Relaxed structures: CuSeO4

In CuSeO4, a fraction x of the Se atoms was replaced by S. Every composition used one cell of 12 atoms with 2 of these sites, and the atoms and the lattice relaxed.

CuSO4 (Cmcm), spin-polarized, unstable to distortion according to a learned potential, relaxed in PBEsol (VASP):
{"group": "Cmcm", "cell": {"a": 5.215, "b": 7.786, "c": 6.475}, "sites": [["Cu", "4a", 0, 0, 0], ["O", "8f", 0, 0.2447, 0.5592], ["O", "8g", 0.2344, 0.4602, 0.75], ["S", "4c", 0, 0.3472, 0.75]]}
